Relaxed structures: RuCo4Ni

In RuCo4Ni, every Co atom was replaced by Cu, Rh or Ir. Each began in the structure of RuCo4Ni, and the atoms and the lattice relaxed within its symmetry.

RuIr4Ni (Amm2), held on the lattice of RuCo4Ni, relaxed in PBEsol (VASP):
{"group": "Amm2", "cell": {"a": 4.005, "b": 2.506, "c": 12.99}, "sites": [["Ir", "2a", 0, 0, 0.2241], ["Ir", "2a", 0, 0, 0.5569], ["Ir", "2a", 0, 0, 0.8849], ["Ir", "2b", 0.5, 0, 0.4423], ["Ni", "2b", 0.5, 0, 0.7771], ["Ru", "2b", 0.5, 0, 0.1148]]}
